Relaxed structures from a DFT study of As on Nb's site in LiNbO3 (R3c)

They can include metastable forms and reference structures, such as a clean host or a free molecule. Learned potentials proposed many of the starting structures, and made any amorphous part.

A periodic cell (AsLi16Nb15O48, charge +2), relaxed in r2SCAN:
80
Lattice="-5.1376 -8.8986 0 -10.2753 0 0 -5.1376 -2.9662 -9.2559" pbc="T T T"
Li -7.896 -7.491 -9.236
Li -12.828 -7.405 -9.201
Li -10.176 -3.017 -9.219
Nb -15.569 -6.195 -8.81
Nb -17.759 -10.41 -8.708
Nb -12.773 -10.405 -8.46
Nb -10.288 -5.899 -8.532
O -9.315 -11.048 -7.741
O -17.351 -8.887 -7.672
O -12.168 -8.807 -7.666
O -9.28 -7.283 -7.671
O -14.425 -7.214 -7.683
O -11.785 -2.869 -7.695
O -14.485 -10.561 -7.649
O -11.955 -6.073 -7.642
O -6.781 -6.083 -7.646
O -9.561 -4.392 -7.646
O -14.593 -3.683 -7.574
O -6.639 -2.78 -7.411
Li -15.398 -8.907 -6.876
Li -7.669 -4.458 -6.917
Li -12.791 -4.365 -6.87
Li -10.351 -8.753 -6.844
Nb -12.883 -7.361 -6.23
Nb -7.717 -7.406 -6.234
Nb -10.265 -2.95 -6.225
As -5.222 -2.978 -6.075
O -10.937 -10.382 -5.397
O -16.102 -10.314 -5.363
O -8.728 -8.788 -5.396
O -13.861 -8.747 -5.378
O -16.322 -7.602 -5.36
O -11.198 -7.616 -5.359
O -13.569 -5.822 -5.364
O -11.33 -4.277 -5.36
O -6.066 -4.314 -5.379
O -8.382 -5.865 -5.34
O -8.605 -3.155 -5.315
O -13.942 -3.064 -5.241
Li -10.339 -5.91 -4.777
Li -18.003 -10.391 -4.678
Li -12.873 -10.359 -4.668
Li -15.416 -5.941 -4.631
Nb -10.273 -8.965 -3.961
Nb -15.425 -8.887 -3.921
Nb -12.896 -4.423 -3.911
Nb -7.673 -4.441 -3.939
O -11.94 -9.1 -3.09
O -9.54 -7.38 -3.062
O -11.862 -5.793 -3.059
O -9.258 -1.354 -3.068
O -6.808 -9.094 -3.021
O -14.753 -7.354 -3.032
O -6.724 -5.815 -3.037
O -4.244 -4.653 -2.96
O -9.369 -4.599 -2.999
O -12.17 -2.895 -3.04
O -6.999 -2.923 -3.034
O -4.154 -1.335 -2.987
Li -10.275 -2.908 -2.557
Li -12.87 -7.439 -2.453
Li -7.624 -7.47 -2.273
Li -5.124 -2.981 -2.262
Nb -10.148 -6.022 -1.783
Nb -5.175 -5.931 -1.583
Nb -7.693 -1.505 -1.625
Nb -2.57 -1.488 -1.591
O -13.487 -8.841 -0.796
O -11.206 -7.352 -0.772
O -8.327 -8.861 -0.652
O -6.165 -7.314 -0.696
O -8.632 -6.122 -0.696
O -11.086 -4.524 -0.713
O -5.838 -4.4 -0.697
O -3.563 -2.852 -0.722
O -8.73 -2.812 -0.678
O -11.145 -1.667 -0.683
O -6.022 -1.668 -0.727
O -13.815 -6.19 -0.623
Li -15.382 -8.891 -0.154

A periodic cell (AsLi16Nb15O48, charge +2), relaxed in r2SCAN:
80
Lattice="-5.1376 -8.8986 0 -10.2753 0 0 -5.1376 -2.9662 -9.2559" pbc="T T T"
Li -7.734 -7.463 -9.229
Li -12.799 -7.346 -9.237
Li -10.275 -2.979 -9.234
Nb -12.853 -10.338 -8.555
Nb -15.436 -5.988 -8.591
Nb -10.243 -5.943 -8.561
Nb -18.053 -10.413 -8.542
O -9.51 -10.722 -7.68
O -14.52 -10.564 -7.67
O -17.361 -8.876 -7.658
O -14.404 -7.282 -7.66
O -9.274 -7.308 -7.664
O -11.932 -6.185 -7.677
O -6.8 -6.126 -7.69
O -11.906 -2.851 -7.669
O -12.121 -8.912 -7.578
O -14.702 -4.382 -7.569
O -9.641 -4.396 -7.641
O -6.697 -2.899 -7.625
Li -12.758 -4.545 -7.053
Li -10.212 -8.918 -6.958
Li -15.436 -8.897 -6.913
Li -7.764 -4.493 -6.91
As -5.275 -3.167 -6.609
Nb -12.84 -7.408 -6.217
Nb -7.694 -7.418 -6.235
Nb -10.312 -2.923 -6.243
O -6.127 -4.291 -5.542
O -16.119 -10.286 -5.372
O -13.832 -8.774 -5.356
O -16.292 -7.576 -5.363
O -8.388 -5.852 -5.397
O -13.502 -5.82 -5.359
O -11.428 -4.24 -5.373
O -8.689 -8.747 -5.315
O -11.16 -7.676 -5.329
O -8.66 -3.133 -5.341
O -4.056 -2.672 -5.307
O -5.361 -1.792 -5.265
Li -10.233 -5.889 -4.681
Li -5.149 -5.843 -4.707
Li -7.68 -10.309 -4.571
Li -7.864 -1.497 -4.5
Nb -7.685 -4.437 -3.976
Nb -15.408 -8.862 -3.915
Nb -10.195 -8.844 -3.867
Nb -12.799 -4.544 -3.846
O -11.919 -9.134 -3.122
O -6.683 -5.796 -3.107
O -9.354 -4.659 -3.057
O -4.245 -4.622 -3.063
O -12.197 -2.916 -3.082
O -7.034 -2.906 -3.064
O -9.277 -1.349 -3.053
O -6.798 -9.087 -3.026
O -14.709 -7.352 -3.026
O -9.535 -7.351 -2.955
O -11.84 -5.866 -2.985
O -4.12 -1.321 -2.968
Li -10.259 -2.95 -2.389
Li -5.125 -2.96 -2.379
Li -12.86 -7.486 -2.277
Li -7.619 -7.417 -2.327
Nb -10.233 -5.946 -1.56
Nb -5.152 -5.907 -1.63
Nb -7.674 -1.504 -1.622
Nb -2.559 -1.491 -1.579
O -13.487 -8.818 -0.784
O -6.17 -7.27 -0.751
O -8.358 -8.862 -0.667
O -11.251 -7.264 -0.675
O -13.777 -6.13 -0.693
O -10.952 -4.383 -0.717
O -5.826 -4.375 -0.749
O -3.531 -2.869 -0.706
O -8.679 -2.819 -0.69
O -11.131 -1.665 -0.723
O -6.018 -1.659 -0.725
O -8.573 -6.074 -0.642
Li -15.397 -8.869 -0.233

A periodic cell (AsLi38Nb37O114), relaxed in r2SCAN:
190
Lattice="7.7065 10.3818 4.6279 12.8441 -1.4831 -4.6279 -5.1376 11.8649 -4.6279" pbc="T T T"
Li 7.704 10.381 -9.213
O 8.304 9.025 -7.559
O 6.231 10.547 -7.558
O 8.583 11.583 -7.559
Li 5.192 8.92 -6.903
Li 10.227 8.944 -6.9
Li 7.701 13.295 -6.9
As 7.704 10.387 -6.285
Nb 10.282 5.93 -6.236
Nb 2.563 10.381 -6.236
Nb 10.278 14.841 -6.237
O 12.157 3.028 -5.366
O 9.288 4.565 -5.37
O 6.823 5.755 -5.372
O 11.957 5.762 -5.366
O 4.502 7.491 -5.382
O 9.586 7.464 -5.361
O 1.579 9.014 -5.367
O 6.762 9.139 -5.424
O 11.815 9.056 -5.382
O -0.888 10.208 -5.366
O 4.238 10.217 -5.36
O 9.255 10.192 -5.423
O 7.096 11.826 -5.422
O 1.879 11.925 -5.369
O 12.158 11.933 -5.372
O 4.141 13.465 -5.374
O 9.296 13.473 -5.361
O 6.804 14.607 -5.382
O 11.954 14.662 -5.368
O 9.585 16.376 -5.366
O 11.852 17.916 -5.366
Li 7.697 7.476 -4.695
Li 5.191 11.849 -4.696
Li 10.233 11.831 -4.696
Li 10.272 2.964 -4.622
Li 2.598 7.42 -4.629
Li 12.828 7.442 -4.629
Li -0.003 11.874 -4.622
Li 7.695 16.291 -4.629
Li 12.852 16.316 -4.622
Nb 5.186 8.932 -3.962
Nb 10.224 8.926 -3.962
Nb 7.711 13.294 -3.961
Nb 10.308 -0.011 -3.894
Nb 12.85 4.45 -3.925
Nb 7.705 4.459 -3.924
Nb -0.004 8.897 -3.924
Nb -2.599 13.329 -3.893
Nb 2.577 13.348 -3.925
Nb 12.839 13.343 -3.924
Nb 10.275 17.805 -3.924
Nb 15.41 17.835 -3.893
O 10.966 1.546 -3.059
O 8.702 3.083 -3.059
O 3.257 5.987 -3.054
O 1.003 7.544 -3.05
O 6.165 7.548 -3.093
O 11.247 7.584 -3.062
O 3.511 8.718 -3.063
O 13.739 8.729 -3.055
O 10.934 10.467 -3.092
O -1.576 11.983 -3.059
O 6.022 13.138 -3.092
O 0.888 13.173 -3.058
O 8.363 14.85 -3.062
O 13.532 14.894 -3.057
O 6.125 16.434 -3.055
O 13.731 17.625 -3.061
O 8.624 -0.186 -3.041
O 5.814 1.539 -3.043
O 3.555 3.083 -3.04
O 13.831 3.081 -3.049
O 6.032 4.269 -3.05
O 11.17 4.276 -3.048
O 8.398 5.985 -3.04
O 13.518 5.998 -3.049
O -1.68 8.732 -3.049
O 8.587 8.733 -3.035
O 0.686 10.439 -3.046
O 5.837 10.447 -3.034
O 16.106 10.438 -3.039
O 3.552 11.985 -3.04
O 8.698 11.972 -3.036
O 13.839 11.99 -3.049
O 11.171 13.183 -3.04
O 16.313 13.167 -3.043
O -1.906 14.875 -3.04
O 3.25 14.891 -3.049
O 0.994 16.444 -3.044
O 11.266 16.437 -3.048
O 16.404 16.464 -3.04
O 3.461 17.63 -3.041
O 8.6 17.609 -3.05
O 10.97 19.339 -3.048
Li 7.707 1.483 -2.311
Li 0.009 5.937 -2.309
Li 5.149 5.945 -2.326
Li 15.408 5.94 -2.309
Li 10.281 5.954 -2.32
Li 2.584 10.37 -2.32
Li 7.707 10.383 -2.308
Li 12.831 10.387 -2.325
Li -0.002 14.835 -2.311
Li 5.142 14.819 -2.326
Li 10.257 14.828 -2.319
Li 15.418 14.834 -2.311
Li 7.706 19.274 -2.309
Nb -0.01 2.965 -1.606
Nb 5.129 2.961 -1.599
Nb 10.265 2.975 -1.618
Nb 2.584 7.424 -1.621
Nb 7.703 7.419 -1.618
Nb 12.833 7.426 -1.621
Nb 17.991 7.409 -1.606
Nb 0.012 11.874 -1.617
Nb 5.143 11.869 -1.618
Nb 10.277 11.861 -1.618
Nb 15.424 11.862 -1.6
Nb 2.568 16.327 -1.6
Nb 7.706 16.301 -1.621
Nb 12.846 16.304 -1.618
Nb 5.141 20.777 -1.606
O 1.869 0.063 -0.717
O 4.125 1.613 -0.714
O 1.645 2.772 -0.69
O 6.808 2.791 -0.732
O 4.45 4.506 -0.728
O 9.592 4.506 -0.728
O 1.587 6.063 -0.736
O 6.707 6.057 -0.741
O 11.844 6.063 -0.742
O 4.256 7.245 -0.736
O 9.376 7.24 -0.733
O 14.51 7.245 -0.736
O 17.33 8.94 -0.69
O 1.897 8.962 -0.74
O 7.023 8.956 -0.727
O 12.151 8.966 -0.736
O 4.15 10.511 -0.733
O 9.287 10.505 -0.727
O 14.426 10.503 -0.728
O 19.565 10.488 -0.719
O 1.674 11.692 -0.727
O 6.814 11.692 -0.727
O 11.955 11.681 -0.742
O 17.095 11.669 -0.714
O 4.46 13.413 -0.741
O 9.596 13.401 -0.733
O 14.733 13.402 -0.732
O 6.714 14.941 -0.737
O 1.581 14.959 -0.733
O 11.856 14.955 -0.728
O 4.245 16.142 -0.728
O 9.381 16.127 -0.741
O 7.025 17.845 -0.735
O 1.901 17.871 -0.714
O 4.147 19.439 -0.691
O 1.688 20.601 -0.718
Li 2.567 4.444 0.009
Li 7.702 4.453 0.009
Li 5.142 8.907 0.006
Li 10.27 8.901 0.006
Li 15.421 8.903 0.009
Li 7.711 13.345 0.006
Li 12.846 13.345 0.009
Li 2.574 13.355 0.009
Li 5.132 17.804 0.009
Nb 5.139 5.937 0.701
Nb 10.272 5.938 0.705
Nb 2.575 10.385 0.705
Nb 7.707 10.383 0.706
Nb 12.841 10.383 0.701
Nb 5.141 14.83 0.701
Nb 10.275 14.827 0.704
O 3.46 5.755 1.576
O 5.83 7.473 1.59
O 10.951 7.476 1.59
O 3.568 9.029 1.591
O 8.699 9.023 1.589
O 13.84 9.021 1.576
O 6.032 10.207 1.589
O 11.166 10.214 1.589
O 8.391 11.923 1.59
O 6.126 13.463 1.589
O 8.603 14.646 1.59
O 5.821 16.374 1.577
Li 7.713 7.421 2.339
Li 5.14 11.86 2.339
Li 10.27 11.87 2.339

A periodic cell (AsLi38Nb37O114, charge +2), relaxed in r2SCAN:
190
Lattice="7.7065 10.3818 4.6279 12.8441 -1.4831 -4.6279 -5.1376 11.8649 -4.6279" pbc="T T T"
O 8.163 9.055 -7.582
O 6.136 10.52 -7.614
O 8.821 11.642 -7.413
Li 10.165 8.982 -7.024
Li 5.056 8.844 -6.926
Li 7.708 13.332 -6.851
Nb 10.293 5.995 -6.254
As 7.334 10.363 -6.344
Nb 2.557 10.375 -6.227
O 9.119 10.804 -6.189
Nb 10.284 14.844 -6.237
O 6.916 11.824 -5.464
O 12.164 3.036 -5.355
O 9.281 4.625 -5.361
O 6.823 5.772 -5.355
O 4.48 7.481 -5.353
O 9.586 7.603 -5.395
O 6.771 9.084 -5.363
O 11.751 9.085 -5.354
O -0.882 10.202 -5.357
O 4.244 10.193 -5.358
O 1.899 11.926 -5.355
O 12.152 11.94 -5.369
O 4.128 13.472 -5.362
O 9.272 13.504 -5.358
O 6.806 14.601 -5.374
O 9.599 16.381 -5.353
O 11.928 5.796 -5.328
O 1.572 9.014 -5.343
O 11.958 14.664 -5.346
O 11.86 17.911 -5.343
Li 7.708 7.494 -4.653
Li 10.284 3.022 -4.642
Li 2.571 7.398 -4.623
Li 12.912 7.413 -4.629
Li 0.073 11.819 -4.631
Li 5.122 11.86 -4.64
Li 10.267 11.94 -4.644
Li 7.702 16.278 -4.602
Li 12.849 16.315 -4.611
Nb -2.311 13.4 -4.063
Nb 10.213 0.103 -3.983
Nb 7.761 4.485 -3.95
Nb 12.847 4.446 -3.899
Nb 10.353 8.748 -3.851
Nb 0.007 8.901 -3.913
Nb 5.117 8.925 -3.909
Nb 7.689 13.309 -3.947
Nb 2.581 13.356 -3.903
Nb 12.837 13.369 -3.926
Nb 10.283 17.767 -3.894
Nb 15.358 17.832 -3.899
O 10.97 1.549 -3.053
O 5.826 1.555 -3.083
O 8.706 3.095 -3.059
O 6.041 4.308 -3.057
O 3.245 5.992 -3.051
O 6.163 7.565 -3.079
O 8.615 8.739 -3.082
O 13.709 8.692 -3.052
O 10.907 10.426 -3.139
O 8.7 11.934 -3.107
O -1.53 11.976 -3.089
O 6.012 13.138 -3.071
O 11.164 13.167 -3.058
O 13.687 17.607 -3.051
O 8.607 -0.18 -3.037
O 3.56 3.08 -3.04
O 13.843 3.082 -3.037
O 11.168 4.269 -3.034
O 8.42 5.994 -3.036
O 13.537 5.981 -3.015
O 11.261 7.434 -2.969
O 0.982 7.533 -3.032
O 3.46 8.726 -3.035
O -1.693 8.752 -3.045
O 0.688 10.431 -3.022
O 5.807 10.439 -3.015
O 16.093 10.437 -3.036
O 3.546 11.991 -3.024
O 13.834 11.984 -3.04
O 0.894 13.178 -3.038
O 16.306 13.177 -3.039
O 8.347 14.827 -3.039
O -1.821 14.915 -3.05
O 3.255 14.898 -3.032
O 13.534 14.886 -3.03
O 6.126 16.426 -3.03
O 11.26 16.406 -3.019
O 1.007 16.455 -3.046
O 16.388 16.503 -3.014
O 3.466 17.633 -3.024
O 8.601 17.594 -3.03
O 10.946 19.327 -3.026
Li 7.701 1.475 -2.294
Li -0.001 5.922 -2.297
Li 15.433 5.923 -2.3
Li 5.141 6.001 -2.333
Li 2.569 10.382 -2.283
Li 7.703 10.369 -2.335
Li 12.812 10.366 -2.333
Li 5.14 14.819 -2.305
Li 10.248 14.804 -2.301
Li 0.048 14.859 -2.28
Li 15.427 14.856 -2.321
Li 7.703 19.276 -2.296
Li 10.269 5.873 -2.216
Nb 5.221 3.069 -1.689
Nb -0.011 2.962 -1.588
Nb 10.261 2.967 -1.601
Nb 2.566 7.408 -1.602
Nb 7.713 7.431 -1.612
Nb 17.97 7.411 -1.601
Nb 10.259 11.842 -1.636
Nb -0.006 11.887 -1.609
Nb 5.141 11.874 -1.592
Nb 15.359 11.872 -1.634
Nb 2.575 16.336 -1.59
Nb 7.691 16.309 -1.595
Nb 12.842 16.298 -1.585
Nb 5.137 20.779 -1.585
Nb 12.903 7.391 -1.55
O 4.229 1.594 -0.773
O 11.947 11.643 -0.779
O 1.896 0.078 -0.692
O 6.825 2.805 -0.739
O 4.454 4.505 -0.734
O 9.605 4.508 -0.718
O 11.881 6.044 -0.687
O 1.563 6.06 -0.719
O 6.716 6.07 -0.747
O 4.25 7.237 -0.743
O 9.386 7.233 -0.724
O 14.563 7.249 -0.696
O 12.168 8.939 -0.727
O 1.893 8.958 -0.728
O 7.03 8.965 -0.733
O 17.318 8.952 -0.697
O 4.132 10.518 -0.715
O 9.28 10.494 -0.734
O 14.436 10.497 -0.726
O 19.582 10.487 -0.687
O 1.645 11.683 -0.707
O 6.814 11.7 -0.716
O 17.093 11.698 -0.727
O 4.462 13.423 -0.719
O 9.599 13.379 -0.74
O 14.738 13.411 -0.731
O 6.71 14.948 -0.703
O 11.861 14.936 -0.711
O 1.573 14.963 -0.73
O 9.379 16.108 -0.735
O 4.243 16.156 -0.705
O 7.019 17.845 -0.712
O 1.886 17.871 -0.705
O 4.138 19.456 -0.663
O 1.678 20.587 -0.743
O 1.643 2.764 -0.627
Li 2.561 4.484 0.023
Li 7.717 4.471 0.036
Li 5.137 8.91 0
Li 10.273 8.896 0.022
Li 15.429 8.891 0.041
Li 7.712 13.343 0.013
Li 12.836 13.318 -0.04
Li 2.573 13.356 -0.009
Li 5.119 17.825 0.014
Nb 5.145 5.946 0.708
Nb 10.283 5.942 0.731
Nb 2.564 10.38 0.719
Nb 7.703 10.383 0.715
Nb 12.84 10.381 0.704
Nb 5.138 14.844 0.722
Nb 10.271 14.825 0.708
O 3.465 5.766 1.579
O 5.822 7.484 1.582
O 10.956 7.478 1.611
O 3.554 9.02 1.599
O 8.705 9.033 1.601
O 13.838 9.026 1.592
O 6.027 10.207 1.585
O 11.171 10.212 1.59
O 8.386 11.928 1.602
O 6.124 13.484 1.624
O 8.61 14.634 1.61
O 5.798 16.405 1.615
Li 10.275 11.861 2.222
Li 7.7 7.435 2.331
Li 5.128 11.857 2.28
Li 7.712 10.345 4.595

A periodic cell (AsLi38Nb37O114, charge +4), relaxed in r2SCAN:
190
Lattice="7.7065 10.3818 4.6279 12.8441 -1.4831 -4.6279 -5.1376 11.8649 -4.6279" pbc="T T T"
O 8.527 8.931 -7.847
O 6.06 10.369 -7.793
O 8.575 11.637 -7.523
As 7.654 10.255 -7.299
Li 10.369 8.809 -7.047
Li 5 8.863 -7.011
Li 7.723 13.315 -6.839
Nb 10.291 5.966 -6.252
Nb 2.582 10.374 -6.259
Nb 10.239 14.833 -6.23
O 7.428 9.675 -5.601
O 12.136 3.046 -5.353
O 9.268 4.613 -5.366
O 6.843 5.777 -5.354
O 4.561 7.567 -5.382
O 9.59 7.578 -5.408
O 11.715 9.097 -5.371
O -0.879 10.212 -5.36
O 4.314 10.179 -5.407
O 1.908 11.927 -5.367
O 4.139 13.454 -5.351
O 11.945 14.648 -5.37
O 11.847 17.907 -5.35
O 11.925 5.778 -5.323
O 1.612 9.038 -5.331
O 12.134 11.953 -5.348
O 9.273 13.497 -5.305
O 6.806 14.609 -5.344
O 9.586 16.386 -5.346
O 7.042 11.904 -5.223
O 7.876 10.805 -4.808
Li 10.273 3.067 -4.662
Li 0.054 11.821 -4.651
Li 12.758 16.294 -4.676
Li 2.579 7.387 -4.638
Li 7.779 7.379 -4.564
Li 12.894 7.404 -4.622
Li 5.134 11.844 -4.6
Li 7.692 16.35 -4.611
Li 10.312 12.037 -4.488
Nb 10.182 0.153 -4.078
Nb -2.418 13.348 -4.068
Nb 15.341 17.612 -4.107
Nb 12.825 4.44 -3.885
Nb 7.733 4.453 -3.936
Nb 10.345 8.762 -3.865
Nb 0.031 8.902 -3.919
Nb 4.984 8.948 -3.872
Nb 2.544 13.32 -3.942
Nb 12.842 13.411 -3.939
Nb 10.258 17.785 -3.909
Nb 7.692 13.48 -3.832
O 6.161 7.628 -3.161
O 10.849 10.464 -3.15
O 8.626 -0.184 -3.059
O 5.815 1.554 -3.059
O 8.705 3.077 -3.053
O 3.254 6.039 -3.052
O -1.661 8.693 -3.059
O 8.595 8.723 -3.118
O 13.693 8.703 -3.057
O 5.779 10.482 -3.076
O 13.822 11.998 -3.05
O 3.258 14.886 -3.061
O 13.55 14.934 -3.053
O 0.99 16.431 -3.082
O 16.406 16.457 -3.07
O 3.449 17.629 -3.06
O 10.929 19.358 -3.057
O 10.989 1.471 -3.002
O 3.556 3.095 -3.037
O 13.812 3.077 -3.007
O 11.145 4.242 -3.033
O 6.029 4.295 -3.045
O 8.393 5.992 -3.05
O 13.516 5.985 -3.022
O 0.989 7.53 -3.026
O 11.249 7.455 -2.974
O 3.391 8.779 -2.991
O 16.074 10.449 -3.044
O 0.647 10.458 -3.026
O -1.634 11.977 -3.029
O 3.532 11.999 -3.029
O 8.696 12.111 -2.98
O 0.864 13.178 -3.05
O 6.013 13.236 -2.995
O 11.196 13.197 -3.027
O 16.292 13.191 -3.042
O -1.948 14.861 -3.038
O 8.438 14.996 -3.018
O 6.132 16.457 -3.028
O 11.306 16.469 -3.025
O 8.598 17.657 -3.024
O 13.805 17.713 -3.009
Li 7.696 10.412 -2.505
Li 7.688 1.476 -2.316
Li -0.028 5.933 -2.306
Li 15.418 5.913 -2.321
Li 5.146 6.013 -2.346
Li 12.776 10.375 -2.346
Li 15.447 14.841 -2.297
Li -0.029 14.868 -2.323
Li 5.148 14.856 -2.284
Li 10.302 14.879 -2.263
Li 7.697 19.304 -2.309
Li 10.258 5.873 -2.236
Li 2.505 10.42 -2.23
Nb 5.179 3.045 -1.667
Nb 15.316 11.881 -1.665
Nb 2.599 16.231 -1.689
Nb 10.255 2.948 -1.6
Nb -0.013 3.004 -1.608
Nb 2.522 7.378 -1.564
Nb 7.697 7.439 -1.633
Nb 12.892 7.41 -1.561
Nb 17.944 7.403 -1.616
Nb -0.031 11.916 -1.607
Nb 5.118 11.888 -1.599
Nb 10.273 11.88 -1.601
Nb 7.706 16.35 -1.574
Nb 12.884 16.331 -1.602
Nb 5.162 20.747 -1.62
O 1.879 0.069 -0.754
O 6.677 6.082 -0.789
O 6.995 8.977 -0.768
O 17.29 8.963 -0.751
O 11.968 11.672 -0.766
O 1.818 17.818 -0.771
O 4.157 19.384 -0.764
O 1.676 20.564 -0.787
O 4.174 1.596 -0.723
O 1.636 2.783 -0.683
O 6.81 2.795 -0.744
O 4.427 4.492 -0.728
O 9.602 4.5 -0.726
O 1.549 6.025 -0.696
O 11.855 6.06 -0.709
O 4.228 7.237 -0.749
O 9.355 7.247 -0.734
O 14.555 7.252 -0.716
O 1.871 8.951 -0.714
O 12.172 8.964 -0.742
O 4.122 10.534 -0.711
O 9.302 10.499 -0.744
O 14.442 10.509 -0.718
O 19.559 10.502 -0.743
O 1.621 11.677 -0.714
O 6.806 11.727 -0.741
O 17.082 11.745 -0.745
O 4.438 13.427 -0.717
O 9.626 13.421 -0.7
O 14.72 13.418 -0.733
O 1.573 14.95 -0.745
O 6.709 14.989 -0.71
O 11.876 15.013 -0.701
O 9.388 16.148 -0.705
O 4.228 16.155 -0.737
O 7.029 17.903 -0.731
Li 2.548 4.443 0.041
Li 7.689 4.485 -0.038
Li 5.112 8.892 -0.002
Li 10.29 8.902 0.008
Li 15.425 8.892 0.015
Li 2.562 13.34 -0.009
Li 12.824 13.346 -0.019
Li 7.703 13.378 0.014
Li 5.172 17.813 0.004
Nb 7.692 10.395 0.611
Nb 5.119 5.936 0.698
Nb 10.274 5.935 0.71
Nb 2.549 10.381 0.717
Nb 12.843 10.388 0.706
Nb 5.123 14.843 0.717
Nb 10.274 14.856 0.725
O 3.45 5.739 1.58
O 5.795 7.479 1.557
O 10.949 7.503 1.562
O 3.55 9.02 1.58
O 13.848 9.042 1.606
O 8.673 9.085 1.616
O 6.069 10.205 1.607
O 11.171 10.212 1.575
O 8.348 11.9 1.617
O 6.12 13.492 1.592
O 8.599 14.659 1.603
O 5.8 16.392 1.608
Li 7.694 7.442 2.18
Li 5.125 11.855 2.201
Li 10.253 11.862 2.202
Li 7.704 10.374 3.417
